Relaxed structures from a DFT study of Zr on Al's site in AlSb (F-43m)

They can include metastable forms and reference structures, such as a clean host or a free molecule. Learned potentials proposed many of the starting structures, and made any amorphous part.

A periodic cell (Al63Sb64Zr, charge +1), relaxed in r2SCAN+rVV10:
128
Lattice="-12.3163 0 12.3163 0 12.3163 12.3163 -12.3163 12.3163 0" pbc="T T T"
Al -3.117 3.112 0.03
Al -6.153 6.15 0.017
Al -9.189 9.186 0.021
Al -3.129 0.022 3.127
Al -6.166 3.091 3.089
Al -0.032 3.108 3.112
Al -9.237 6.154 3.085
Al -3.081 6.168 3.093
Al -12.296 9.188 3.127
Al -6.154 9.231 3.088
Al -9.202 12.286 3.112
Sb -4.619 4.625 4.625
Sb -7.704 7.698 4.621
Sb -10.783 10.777 4.634
Sb -13.862 13.853 4.634
Al -6.16 0.013 6.158
Al -9.231 3.093 6.152
Al -3.084 3.088 6.167
Al -0.007 6.145 6.154
Al -12.306 6.152 6.164
Al -6.156 6.168 6.16
Al -15.399 9.232 6.167
Al -9.234 9.236 6.165
Al -12.324 12.312 6.174
Al -6.157 12.297 6.158
Al -9.241 15.38 6.165
Sb -7.693 4.626 7.697
Sb -10.778 7.703 7.699
Sb -4.612 7.703 7.699
Sb -13.86 10.766 7.704
Sb -7.7 10.774 7.705
Sb -10.78 13.846 7.706
Sb -16.928 13.853 7.7
Sb -13.854 16.931 7.707
Al -9.191 0.022 9.188
Al -12.289 3.112 9.199
Al -6.147 3.087 9.228
Al -9.228 6.171 9.23
Al -3.08 6.157 9.234
Al -18.466 9.231 9.236
Al -12.321 9.23 9.242
Al -6.156 9.236 9.235
Al -0.018 9.19 9.191
Al -15.394 12.31 9.239
Al -9.245 12.305 9.243
Al -3.114 12.292 9.202
Al -12.319 15.386 9.242
Al -6.17 15.385 9.24
Al -9.238 18.458 9.238
Sb -10.774 4.635 10.771
Sb -13.861 7.688 10.775
Sb -7.692 7.702 10.777
Sb -16.928 10.765 10.774
Sb -10.781 10.764 10.779
Sb -4.632 10.782 10.784
Sb -13.853 13.843 10.777
Sb -7.709 13.849 10.778
Sb -19.997 13.854 10.769
Sb -16.926 16.931 10.776
Sb -10.777 16.922 10.778
Sb -13.851 20.002 10.78
Al -9.205 3.107 12.283
Al -6.163 6.146 12.305
Al -12.315 6.167 12.316
Al -15.394 9.228 12.318
Al -9.238 9.233 12.315
Al -3.126 9.19 12.295
Al -18.46 12.311 12.308
Al -12.317 12.305 12.316
Al -6.176 12.316 12.324
Al -15.391 15.386 12.31
Al -9.243 15.387 12.321
Al -12.316 18.457 12.316
Zr -12.32 24.593 12.313
Sb -16.926 13.846 13.849
Sb -13.859 4.635 13.859
Sb -16.933 7.697 13.863
Sb -10.769 7.692 13.856
Sb -19.997 10.773 13.851
Sb -13.852 10.764 13.852
Sb -7.706 10.77 13.86
Sb -10.78 13.844 13.854
Sb -23.026 13.922 13.923
Sb -4.637 13.857 13.863
Sb -20.004 16.929 13.859
Sb -13.857 16.923 13.853
Sb -7.707 16.931 13.857
Sb -16.956 19.99 13.864
Sb -10.78 20 13.854
Sb -13.952 22.999 13.954
Al -12.311 9.231 15.39
Al -6.168 9.232 15.395
Al -15.39 12.305 15.387
Al -9.238 12.316 15.395
Al -18.465 15.381 15.388
Al -12.314 15.387 15.389
Al -21.554 18.465 15.391
Al -15.396 18.459 15.392
Sb -13.846 7.701 16.94
Sb -16.926 10.772 16.933
Sb -10.772 10.769 16.926
Sb -13.855 13.848 16.923
Sb -20 13.854 16.945
Sb -7.704 13.86 16.933
Sb -23.086 16.929 16.943
Sb -16.938 16.924 16.932
Sb -10.783 16.931 16.928
Sb -20.016 20.001 16.932
Sb -13.869 19.989 16.954
Sb -16.955 23.08 16.952
Al -15.391 9.236 18.474
Al -9.236 9.232 18.464
Al -12.308 12.316 18.456
Al -15.394 15.384 18.462
Al -18.477 18.463 18.471
Sb -13.845 10.782 20.002
Sb -16.948 13.859 20.001
Sb -10.771 13.857 19.997
Sb -20.016 16.923 20.01
Sb -13.866 16.936 20
Sb -23.081 19.99 19.993
Sb -16.938 20 20.011
Sb -19.996 23.08 19.996
Al -15.398 18.468 21.554
Sb -13.926 13.929 23.024
Sb -22.995 22.999 22.998
Sb -16.95 16.936 23.088
Sb -19.993 19.987 23.083

A periodic cell (Al63Sb64Zr, charge -1, atomic moments summing to 1 μB), relaxed in r2SCAN+rVV10:
128
Lattice="-12.3163 0 12.3163 0 12.3163 12.3163 -12.3163 12.3163 0" pbc="T T T"
Al -6.145 3.091 3.084
Al -9.235 6.179 3.082
Sb -4.609 4.638 4.624
Sb -7.694 7.72 4.621
Sb -10.776 10.794 4.582
Sb -13.848 13.868 4.584
Al -0.011 6.121 6.112
Al -9.252 9.265 6.144
Al -12.327 12.316 6.125
Al -6.195 12.312 6.121
Al -15.383 15.391 6.144
Al -9.232 3.091 6.171
Al -12.32 6.159 6.17
Al -6.159 6.173 6.157
Al -18.472 12.312 6.159
Sb -7.692 4.638 7.707
Sb -10.775 7.712 7.693
Sb -4.615 7.713 7.7
Sb -13.86 10.783 7.685
Sb -7.699 10.785 7.706
Sb -16.94 13.869 7.69
Sb -10.786 13.855 7.681
Sb -13.863 16.946 7.702
Al -15.392 6.157 9.241
Al -9.249 6.167 9.247
Al -3.073 6.189 9.242
Al -12.322 9.247 9.231
Al -6.135 9.259 9.243
Al -15.404 12.318 9.226
Al -9.241 12.334 9.235
Al -18.486 15.391 9.248
Al -12.312 15.4 9.23
Al -9.221 18.46 9.241
Sb -10.762 4.605 10.788
Sb -13.854 7.706 10.777
Sb -7.692 7.718 10.771
Sb -16.945 10.783 10.771
Sb -10.779 10.789 10.774
Sb -4.601 10.803 10.803
Sb -20.046 13.869 10.783
Sb -13.863 13.864 10.768
Sb -7.693 13.862 10.784
Sb -16.929 16.946 10.768
Sb -10.777 16.937 10.784
Sb -13.834 20.032 10.798
Zr -1.411 10.907 10.906
Al -12.323 6.142 12.31
Al -6.204 6.12 12.304
Al -18.464 6.16 12.311
Al -15.4 9.247 12.309
Al -9.241 9.246 12.318
Al -18.506 12.315 12.305
Al -12.318 12.332 12.314
Al -6.143 12.346 12.343
Al -15.401 15.399 12.318
Al -9.228 15.407 12.325
Al -12.292 18.49 12.34
Al -21.659 15.299 12.402
Al -15.434 21.519 12.476
Sb -23.31 13.644 13.636
Sb -10.784 7.699 13.848
Sb -16.949 13.854 13.845
Sb -20.055 16.899 13.836
Sb -13.764 23.183 13.812
Sb -13.844 4.605 13.869
Sb -16.939 7.712 13.856
Sb -20.05 10.793 13.855
Sb -13.858 10.789 13.853
Sb -7.696 10.788 13.855
Sb -10.772 13.866 13.861
Sb -4.598 13.87 13.872
Sb -13.848 16.936 13.854
Sb -7.689 16.95 13.866
Sb -16.999 19.947 13.886
Sb -10.768 20.039 13.864
Al -21.661 12.408 15.287
Al -24.546 15.298 15.288
Al -9.249 6.141 15.384
Al -15.386 6.167 15.383
Al -12.314 9.246 15.392
Al -6.172 9.241 15.406
Al -18.488 9.265 15.38
Al -15.396 12.334 15.392
Al -9.229 12.329 15.403
Al -18.499 15.389 15.386
Al -12.307 15.407 15.405
Al -15.39 18.459 15.41
Al -12.351 21.574 15.372
Al -15.375 24.6 15.373
Sb -13.861 7.718 16.939
Sb -16.926 10.784 16.933
Sb -10.777 10.788 16.937
Sb -20.052 13.836 16.894
Sb -13.848 13.862 16.94
Sb -7.689 13.871 16.943
Sb -23.113 16.898 16.892
Sb -16.945 16.921 16.927
Sb -10.767 16.949 16.943
Sb -20.025 20.002 16.925
Sb -13.851 20.009 16.936
Sb -16.936 23.092 16.933
Al -21.561 15.389 18.447
Al -9.226 9.241 18.462
Al -15.389 9.259 18.497
Al -12.289 12.346 18.491
Al -15.387 15.413 18.471
Al -18.479 18.468 18.469
Al -15.4 21.546 18.471
Sb -13.83 10.803 20.032
Sb -16.991 13.888 19.958
Sb -10.76 13.87 20.035
Sb -20.02 16.921 20.001
Sb -13.846 16.928 20.03
Sb -23.064 19.948 19.951
Sb -16.937 20.003 20.011
Sb -20.015 23.094 20.012
Al -15.415 12.488 21.534
Al -24.471 21.521 21.517
Al -18.476 21.548 21.547
Al -18.478 15.414 21.562
Al -12.333 15.372 21.588
Al -21.575 24.601 21.575
Sb -16.918 16.928 23.103
Sb -20.011 20.011 23.095
Sb -13.739 13.811 23.208
Sb -23.136 23.186 23.186
Al -15.36 15.371 24.614
Al -21.576 21.574 24.596

A periodic cell (Al63Sb64Zr, charge -2, atomic moments summing to 1.4 μB), relaxed in r2SCAN+rVV10:
128
Lattice="-12.3163 0 12.3163 0 12.3163 12.3163 -12.3163 12.3163 0" pbc="T T T"
Al -6.147 3.089 3.077
Al -9.242 6.184 3.074
Sb -4.616 4.637 4.622
Sb -7.696 7.716 4.62
Sb -10.776 10.786 4.58
Sb -13.855 13.865 4.582
Al -3.072 3.069 6.14
Al -0.016 6.112 6.108
Al -9.25 9.266 6.143
Al -12.327 12.312 6.118
Al -6.194 12.303 6.121
Al -9.239 3.088 6.17
Al -6.154 6.18 6.161
Sb -7.693 4.637 7.7
Sb -10.776 7.707 7.685
Sb -4.611 7.716 7.704
Sb -13.862 10.776 7.68
Sb -7.697 10.774 7.708
Sb -10.789 13.848 7.682
Sb -16.946 13.858 7.684
Sb -13.872 16.937 7.697
Al -6.173 3.069 9.242
Al -9.25 6.163 9.246
Al -3.068 6.188 9.247
Al -12.327 9.235 9.227
Al -15.407 12.311 9.223
Al -9.239 12.327 9.233
Al -12.318 15.396 9.226
Al -6.164 15.402 9.244
Al -9.231 18.457 9.235
Al -6.128 9.261 9.255
Sb -10.762 4.597 10.779
Sb -13.859 7.688 10.771
Sb -7.695 7.712 10.768
Sb -16.949 10.775 10.767
Sb -10.783 10.78 10.768
Sb -4.588 10.794 10.794
Zr -1.489 10.825 10.828
Sb -20.046 13.865 10.777
Sb -13.866 13.857 10.766
Sb -7.694 13.852 10.788
Sb -16.933 16.936 10.759
Sb -10.791 16.938 10.781
Sb -13.846 20.039 10.785
Al -12.323 6.127 12.308
Al -6.208 6.11 12.3
Al -15.402 9.236 12.303
Al -9.24 9.242 12.318
Al -18.511 12.31 12.304
Al -12.318 12.325 12.312
Al -6.123 12.332 12.332
Al -15.405 15.396 12.315
Al -9.233 15.407 12.314
Al -12.307 18.509 12.325
Al -21.668 15.283 12.397
Al -15.415 21.537 12.511
Sb -23.322 13.622 13.625
Sb -10.786 7.691 13.846
Sb -13.861 10.781 13.848
Sb -16.95 13.847 13.844
Sb -20.061 16.885 13.83
Sb -13.85 16.938 13.841
Sb -13.757 23.19 13.807
Sb -13.853 4.597 13.869
Sb -16.944 7.709 13.855
Sb -20.05 10.786 13.857
Sb -7.694 10.79 13.851
Sb -10.775 13.867 13.855
Sb -4.596 13.869 13.871
Sb -7.697 16.949 13.861
Sb -17.001 19.943 13.873
Sb -10.773 20.044 13.859
Al -21.665 12.402 15.283
Al -24.55 15.284 15.279
Al -9.25 6.13 15.382
Al -15.385 6.163 15.382
Al -12.313 9.242 15.392
Al -6.172 9.232 15.399
Al -18.489 9.265 15.382
Al -15.397 12.327 15.393
Al -9.232 12.326 15.399
Al -18.501 15.383 15.386
Al -12.317 15.406 15.399
Al -15.397 18.457 15.401
Al -12.364 21.585 15.362
Al -15.365 24.587 15.361
Sb -13.864 7.713 16.937
Sb -16.923 10.773 16.935
Sb -10.78 10.79 16.937
Sb -20.054 13.828 16.893
Sb -13.843 13.852 16.938
Sb -7.694 13.871 16.939
Sb -23.118 16.886 16.888
Sb -16.945 16.916 16.926
Sb -10.771 16.948 16.935
Sb -20.026 19.995 16.922
Sb -13.854 20.007 16.924
Sb -16.938 23.091 16.923
Al -21.562 15.383 18.446
Al -9.233 9.232 18.46
Al -15.376 9.262 18.505
Al -12.3 12.331 18.509
Al -15.388 15.402 18.468
Al -18.481 18.461 18.469
Al -12.328 18.474 18.478
Al -15.404 21.541 18.46
Al -18.482 24.617 18.469
Sb -23.076 19.944 19.948
Sb -13.837 10.794 20.046
Sb -16.989 13.876 19.959
Sb -10.762 13.869 20.037
Sb -20.023 16.916 20.004
Sb -13.845 16.921 20.023
Sb -16.941 20.003 20.008
Sb -20.028 23.091 20.013
Al -15.401 18.459 21.548
Al -24.436 21.539 21.536
Al -18.489 21.541 21.545
Al -15.393 12.523 21.555
Al -12.35 15.359 21.597
Al -21.589 24.589 21.586
Sb -16.926 16.922 23.104
Sb -20.026 20.007 23.096
Sb -13.725 13.802 23.223
Sb -23.143 23.195 23.196
Al -15.353 15.358 24.599
Al -18.47 18.476 24.622
Al -21.588 21.587 24.586

A periodic cell (Al63Sb64Zr, atomic moments summing to 0.6 μB), relaxed in r2SCAN+rVV10:
128
Lattice="-12.3163 0 12.3163 0 12.3163 12.3163 -12.3163 12.3163 0" pbc="T T T"
Al -3.106 3.103 0.014
Al -6.16 6.157 0.013
Al -9.207 9.208 0.006
Al -6.164 3.085 3.088
Al -0.008 3.103 3.099
Al -9.238 6.162 3.079
Sb -4.622 4.631 4.617
Sb -7.697 7.707 4.613
Sb -10.778 10.775 4.61
Sb -13.866 13.856 4.612
Al -3.086 3.083 6.149
Al -12.322 12.317 6.145
Al -9.238 3.089 6.165
Al -6.158 6.173 6.159
Al -9.242 9.24 6.151
Al -6.153 12.305 6.155
Al -9.235 15.387 6.156
Al -12.32 18.47 6.165
Sb -7.697 4.632 7.697
Sb -10.778 7.696 7.687
Sb -4.614 7.704 7.703
Sb -13.86 10.775 7.684
Sb -7.697 10.771 7.689
Sb -10.78 13.849 7.688
Sb -16.939 13.857 7.684
Sb -13.862 16.925 7.697
Al -12.311 3.101 9.224
Al -6.159 3.082 9.225
Al -9.241 6.168 9.236
Al -12.318 9.239 9.223
Al -6.159 9.243 9.237
Al -21.507 12.315 9.196
Al -15.4 12.316 9.223
Al -9.237 12.313 9.226
Al -3.116 12.311 9.212
Al -12.32 15.385 9.233
Al -6.161 15.383 9.242
Al -15.394 18.471 9.238
Al -9.235 18.458 9.24
Al -12.321 21.521 9.22
Sb -10.778 4.628 10.78
Sb -13.859 7.701 10.763
Sb -7.697 7.703 10.773
Sb -16.936 10.775 10.765
Sb -10.775 10.772 10.765
Sb -4.624 10.77 10.785
Sb -13.857 13.842 10.772
Sb -7.7 13.843 10.779
Sb -20.009 13.861 10.769
Sb -16.933 16.925 10.77
Sb -10.777 16.918 10.775
Sb -13.855 20.003 10.784
Al -9.215 3.102 12.309
Al -12.32 6.171 12.314
Al -6.156 6.156 12.303
Al -15.396 9.239 12.307
Al -9.236 9.242 12.313
Al -18.473 12.317 12.306
Al -12.314 12.306 12.312
Al -6.163 12.311 12.325
Al -15.395 15.385 12.31
Al -9.238 15.383 12.32
Al -12.316 18.457 12.316
Al -15.423 21.521 12.317
Zr -12.309 24.616 12.314
Sb -10.78 20.005 13.848
Sb -13.855 4.628 13.855
Sb -16.933 7.706 13.856
Sb -10.774 7.704 13.854
Sb -20.004 10.775 13.85
Sb -13.851 10.765 13.854
Sb -7.7 10.77 13.866
Sb -16.93 13.844 13.852
Sb -10.775 13.84 13.858
Sb -23.005 13.919 13.944
Sb -4.631 13.858 13.863
Sb -19.996 16.941 13.855
Sb -13.856 16.918 13.855
Sb -7.706 16.93 13.86
Sb -16.948 19.993 13.865
Sb -13.95 23.02 13.946
Al -15.393 6.17 15.397
Al -9.237 6.158 15.39
Al -18.469 9.245 15.395
Al -12.31 9.238 15.404
Al -21.513 12.314 15.428
Al -15.386 12.311 15.393
Al -9.235 12.312 15.408
Al -3.127 12.314 15.431
Al -18.467 15.385 15.393
Al -12.313 15.383 15.395
Al -15.398 18.455 15.395
Al -18.481 21.545 15.401
Al -12.312 21.525 15.413
Sb -13.85 7.698 16.943
Sb -16.923 10.773 16.935
Sb -13.848 13.844 16.939
Sb -7.704 13.863 16.943
Sb -23.09 16.944 16.946
Sb -16.933 16.919 16.938
Sb -10.774 16.929 16.927
Sb -20.013 20 16.939
Sb -13.864 19.997 16.937
Sb -10.771 10.771 16.951
Sb -19.987 13.854 16.955
Sb -16.961 23.081 16.954
Al -15.388 9.24 18.48
Al -12.308 12.315 18.488
Al -6.163 12.318 18.469
Al -15.395 15.38 18.476
Al -18.475 18.458 18.474
Al -12.313 18.469 18.466
Al -21.548 21.543 18.479
Al -15.401 21.548 18.47
Sb -13.852 10.774 20.023
Sb -16.957 13.849 19.997
Sb -10.769 13.862 20.021
Sb -20.013 16.92 20.016
Sb -13.859 16.938 20.001
Sb -23.086 19.995 20.012
Sb -16.938 20.004 20.006
Sb -19.988 23.08 19.99
Al -18.47 21.547 21.547
Al -15.399 18.472 21.55
Sb -13.945 13.918 23.018
Sb -22.993 23.013 22.998
Sb -16.951 16.943 23.093
Sb -20.001 19.997 23.086

A periodic cell (Al26Sb27Zr, charge +1), relaxed in HSE06:
54
Lattice="9.2372 0 -9.2372 0 9.2372 -9.2372 9.2372 9.2372 0" pbc="T T T"
Sb 10.777 10.806 -16.942
Sb 13.835 13.838 -16.931
Sb 16.814 16.838 -16.804
Sb 13.85 10.789 -13.862
Sb 10.782 13.838 -13.878
Sb 13.856 16.933 -13.855
Sb 10.777 7.714 -13.846
Sb 7.706 10.79 -13.839
Sb 16.93 13.845 -13.838
Al 6.166 6.165 -12.305
Al 12.324 6.169 -12.318
Al 9.238 9.242 -12.304
Al 15.379 9.241 -12.332
Al 12.314 12.316 -12.313
Sb 10.91 16.837 -10.891
Sb 10.779 4.643 -10.776
Sb 7.7 7.704 -10.774
Sb 13.852 7.715 -10.774
Sb 4.638 10.791 -10.77
Sb 10.779 10.785 -10.776
Sb 16.91 10.843 -10.795
Sb 13.871 13.843 -10.778
Sb 7.707 13.862 -10.768
Zr 9.21 18.319 -9.262
Al 6.146 3.104 -9.198
Al 3.132 6.121 -9.202
Al 9.238 6.171 -9.235
Al 6.17 9.241 -9.236
Al 12.307 9.242 -9.235
Al 9.239 12.31 -9.235
Sb 7.7 4.642 -7.692
Sb 4.63 7.713 -7.693
Sb 10.777 7.704 -7.697
Sb 7.697 10.785 -7.695
Sb 13.839 10.789 -7.699
Sb 10.772 13.858 -7.701
Al 3.078 3.094 -6.154
Al 9.213 3.089 -6.156
Al 12.31 6.164 -6.165
Al 3.085 9.236 -6.152
Al 9.239 9.242 -6.167
Al 6.162 12.317 -6.16
Al 6.117 0.058 -6.113
Al 0.03 6.121 -6.106
Al 6.158 6.169 -6.148
Sb 4.62 4.629 -4.616
Sb 7.703 7.715 -4.62
Sb 10.771 10.788 -4.629
Al 3.124 0.057 -3.118
Al 0.032 3.104 -3.088
Al 6.163 3.097 -3.077
Al 9.22 6.12 -3.127
Al 3.083 3.092 -0.03
Al 6.11 6.121 -0.021

A periodic cell (Al26Sb27Zr, charge -1, net moment 2 μB), relaxed in HSE06:
54
Lattice="9.2372 0 -9.2372 0 9.2372 -9.2372 9.2372 9.2372 0" pbc="T T T"
Al 12.21 12.214 -18.405
Al 15.359 15.359 -18.305
Sb 10.523 10.565 -17.199
Sb 13.792 13.779 -16.916
Sb 17.002 17.005 -16.929
Al 12.198 9.345 -15.523
Al 9.313 12.213 -15.512
Al 9.224 6.175 -15.386
Al 6.19 9.232 -15.381
Al 15.409 12.324 -15.365
Al 12.338 15.398 -15.376
Sb 10.8 7.734 -13.87
Sb 7.724 10.816 -13.852
Sb 13.811 10.766 -13.907
Sb 10.795 13.779 -13.927
Sb 16.965 13.849 -13.825
Sb 13.879 16.944 -13.838
Al 9.413 15.361 -12.355
Al 9.253 3.081 -12.258
Al 6.182 6.158 -12.299
Al 12.35 6.22 -12.295
Al 3.099 9.231 -12.289
Al 9.251 9.251 -12.317
Al 15.439 9.469 -12.277
Al 12.348 12.324 -12.313
Al 6.187 12.354 -12.294
Sb 10.829 4.65 -10.757
Sb 7.718 7.713 -10.76
Sb 4.63 10.817 -10.756
Sb 10.799 10.789 -10.762
Sb 13.89 13.849 -10.759
Sb 13.906 7.76 -10.728
Sb 7.749 13.883 -10.731
Sb 10.787 17.007 -10.714
Sb 17.14 10.773 -10.575
Al 3.093 6.174 -9.26
Al 6.218 3.083 -9.23
Al 9.259 6.164 -9.22
Al 6.163 9.251 -9.228
Al 12.351 9.281 -9.188
Al 9.287 12.33 -9.192
Sb 7.721 4.649 -7.653
Sb 4.609 7.732 -7.682
Sb 10.801 7.717 -7.676
Sb 7.718 10.788 -7.678
Sb 13.898 10.816 -7.66
Sb 10.811 13.892 -7.67
Al 3.113 3.115 -6.128
Al 6.181 6.217 -6.131
Al 9.29 9.279 -6.125
Sb 4.652 4.67 -4.588
Sb 7.747 7.757 -4.573
Sb 10.82 10.815 -4.58
Zr 7.878 7.851 -1.362

A periodic cell (Al26Sb27Zr, charge -2, net moment 3 μB), relaxed in HSE06:
54
Lattice="9.2372 0 -9.2372 0 9.2372 -9.2372 9.2372 9.2372 0" pbc="T T T"
Al 12.206 12.201 -18.412
Al 15.378 15.378 -18.264
Sb 10.521 10.547 -17.199
Sb 13.791 13.771 -16.926
Sb 17.012 17.034 -16.946
Al 12.204 9.339 -15.515
Al 9.307 12.201 -15.513
Al 9.207 6.198 -15.399
Al 6.191 9.216 -15.395
Al 15.41 12.322 -15.368
Al 12.337 15.386 -15.38
Sb 10.803 7.726 -13.861
Sb 7.711 10.808 -13.851
Sb 13.818 10.765 -13.9
Sb 10.79 13.773 -13.925
Sb 16.966 13.856 -13.829
Sb 13.872 16.943 -13.842
Al 9.23 3.068 -12.251
Al 6.177 6.158 -12.302
Al 12.361 6.222 -12.278
Al 3.084 9.216 -12.284
Al 9.258 9.258 -12.316
Al 15.451 9.483 -12.27
Al 12.349 12.322 -12.308
Al 6.196 12.361 -12.285
Al 9.456 15.382 -12.335
Sb 10.82 4.644 -10.762
Sb 7.72 7.716 -10.76
Sb 4.632 10.808 -10.768
Sb 13.885 13.856 -10.751
Sb 13.928 7.753 -10.731
Sb 10.803 10.79 -10.748
Sb 7.74 13.909 -10.741
Sb 10.769 17.042 -10.695
Sb 17.139 10.753 -10.575
Al 3.08 6.199 -9.271
Al 6.226 3.069 -9.248
Al 9.264 6.164 -9.216
Al 6.166 9.258 -9.221
Al 12.371 9.265 -9.194
Al 9.274 12.354 -9.207
Sb 7.718 4.643 -7.66
Sb 4.621 7.726 -7.675
Sb 10.806 7.723 -7.674
Sb 7.734 10.79 -7.676
Sb 13.896 10.822 -7.659
Sb 10.807 13.906 -7.672
Al 3.112 3.126 -6.13
Al 6.203 6.222 -6.118
Al 9.289 9.266 -6.108
Sb 4.657 4.675 -4.585
Sb 7.751 7.752 -4.553
Sb 10.821 10.823 -4.58
Zr 7.792 7.778 -1.449

A periodic cell (Al26Sb27Zr, net moment 1 μB), relaxed in HSE06:
54
Lattice="9.2372 0 -9.2372 0 9.2372 -9.2372 9.2372 9.2372 0" pbc="T T T"
Sb 10.789 10.83 -16.922
Sb 13.832 13.834 -16.93
Sb 16.807 16.831 -16.826
Al 9.238 6.133 -15.362
Al 12.314 9.253 -15.4
Sb 10.774 7.712 -13.861
Sb 7.703 10.788 -13.85
Sb 13.851 10.781 -13.862
Sb 10.78 13.835 -13.872
Sb 13.854 16.941 -13.854
Sb 16.932 13.846 -13.844
Al 9.239 15.358 -12.352
Al 9.251 3.105 -12.324
Al 6.162 6.161 -12.311
Al 12.319 6.177 -12.319
Al 9.238 9.243 -12.312
Al 15.391 9.256 -12.32
Al 12.318 12.313 -12.315
Sb 10.908 16.825 -10.892
Sb 10.783 4.641 -10.779
Sb 7.697 7.706 -10.776
Sb 13.859 7.712 -10.774
Sb 4.627 10.792 -10.773
Sb 10.778 10.784 -10.772
Sb 16.909 10.857 -10.812
Sb 13.876 13.837 -10.778
Sb 7.701 13.863 -10.77
Zr 9.222 18.337 -9.26
Al 6.158 3.097 -9.226
Al 12.313 3.089 -9.243
Al 3.129 6.122 -9.233
Al 15.346 6.118 -9.236
Al 9.239 6.168 -9.235
Al 6.161 9.245 -9.236
Al 12.319 9.245 -9.232
Al 9.242 12.322 -9.232
Sb 7.696 4.639 -7.691
Sb 4.621 7.71 -7.696
Sb 10.779 7.708 -7.694
Sb 7.702 10.784 -7.696
Sb 13.853 10.793 -7.696
Sb 10.778 13.868 -7.697
Al 3.08 3.092 -6.156
Al 9.23 3.089 -6.159
Al 6.162 6.176 -6.15
Al 12.312 6.159 -6.159
Al 9.241 9.244 -6.155
Al 6.158 12.316 -6.158
Al 6.13 0.029 -6.128
Sb 4.621 4.633 -4.616
Sb 7.706 7.711 -4.607
Sb 10.776 10.791 -4.62
Al 3.11 0.033 -3.105
Al 6.162 3.09 -3.078

A periodic cell (Al26Sb27Zr, charge -3, net moment 2 μB), relaxed in HSE06:
54
Lattice="9.2372 0 -9.2372 0 9.2372 -9.2372 9.2372 9.2372 0" pbc="T T T"
Al 12.213 12.205 -18.415
Al 15.341 15.426 -18.288
Sb 10.537 10.551 -17.185
Sb 17.032 17.049 -16.984
Sb 13.816 13.768 -16.932
Al 12.228 9.35 -15.492
Al 9.303 12.204 -15.51
Al 12.345 15.371 -15.383
Al 18.433 15.447 -15.413
Al 15.427 18.436 -15.423
Sb 10.801 7.723 -13.864
Sb 13.866 10.742 -13.856
Sb 7.697 10.802 -13.858
Sb 10.799 13.763 -13.915
Sb 16.97 13.861 -13.834
Sb 13.865 16.95 -13.848
Al 9.446 15.403 -12.369
Al 6.171 6.161 -12.307
Al 12.352 6.228 -12.264
Al 9.257 9.263 -12.319
Al 12.359 12.302 -12.302
Al 6.208 12.374 -12.272
Al 12.292 18.435 -12.281
Al 9.211 3.051 -12.248
Al 15.483 9.433 -12.218
Sb 10.81 4.632 -10.772
Sb 7.72 7.714 -10.76
Sb 4.627 10.802 -10.781
Sb 13.866 7.771 -10.705
Sb 10.8 10.788 -10.736
Sb 7.75 13.942 -10.746
Sb 13.88 13.862 -10.748
Sb 10.721 17.045 -10.682
Sb 17.198 10.751 -10.522
Al 6.226 3.048 -9.272
Al 12.3 15.447 -9.283
Al 9.265 6.154 -9.212
Al 6.164 9.263 -9.219
Al 12.361 9.259 -9.174
Al 9.264 12.368 -9.221
Sb 7.704 4.631 -7.671
Sb 4.618 7.722 -7.678
Sb 10.81 7.713 -7.667
Sb 7.749 10.787 -7.677
Sb 13.889 10.833 -7.659
Sb 10.806 13.906 -7.671
Al 3.119 3.136 -6.118
Al 6.217 6.229 -6.12
Al 9.305 9.253 -6.111
Al 6.182 12.306 -6.124
Sb 4.664 4.694 -4.575
Sb 7.786 7.755 -4.591
Sb 10.819 10.83 -4.584
Zr 7.749 7.776 -1.485

A periodic cell (Al26Sb27Zr, charge -2, net moment 1 μB), relaxed in HSE06:
54
Lattice="9.2372 0 -9.2372 0 9.2372 -9.2372 9.2372 9.2372 0" pbc="T T T"
Al 12.213 12.213 -18.408
Al 15.325 15.399 -18.326
Sb 10.531 10.559 -17.191
Sb 17.015 17.016 -16.97
Sb 13.814 13.767 -16.921
Al 12.219 9.358 -15.501
Al 9.307 12.212 -15.512
Al 9.208 6.194 -15.4
Al 15.418 12.306 -15.356
Al 12.347 15.375 -15.376
Al 15.422 18.447 -15.409
Sb 10.797 7.733 -13.873
Sb 13.863 10.733 -13.861
Sb 7.707 10.808 -13.861
Sb 10.8 13.763 -13.915
Sb 16.967 13.856 -13.829
Sb 13.87 16.948 -13.842
Al 9.407 15.386 -12.384
Al 9.231 3.068 -12.252
Al 6.177 6.162 -12.302
Al 12.342 6.23 -12.283
Al 9.251 9.258 -12.32
Al 12.363 12.303 -12.309
Al 6.199 12.366 -12.283
Al 12.308 18.449 -12.286
Al 15.48 9.419 -12.219
Sb 10.822 4.64 -10.768
Sb 7.722 7.713 -10.758
Sb 4.625 10.81 -10.77
Sb 10.797 10.789 -10.751
Sb 13.882 13.857 -10.755
Sb 13.845 7.775 -10.702
Sb 7.758 13.907 -10.733
Sb 10.739 17.015 -10.701
Sb 17.198 10.77 -10.521
Al 6.22 3.065 -9.256
Al 12.314 15.431 -9.273
Al 9.262 6.154 -9.215
Al 6.163 9.259 -9.226
Al 12.341 9.277 -9.17
Al 9.283 12.349 -9.202
Sb 7.705 4.638 -7.662
Sb 4.609 7.732 -7.683
Sb 10.809 7.704 -7.667
Sb 7.737 10.788 -7.68
Sb 13.891 10.83 -7.66
Sb 10.812 13.902 -7.666
Al 3.121 3.13 -6.119
Al 6.196 6.23 -6.133
Al 9.309 9.271 -6.128
Sb 4.66 4.691 -4.579
Sb 7.782 7.764 -4.616
Sb 10.819 10.828 -4.583
Zr 7.82 7.836 -1.414
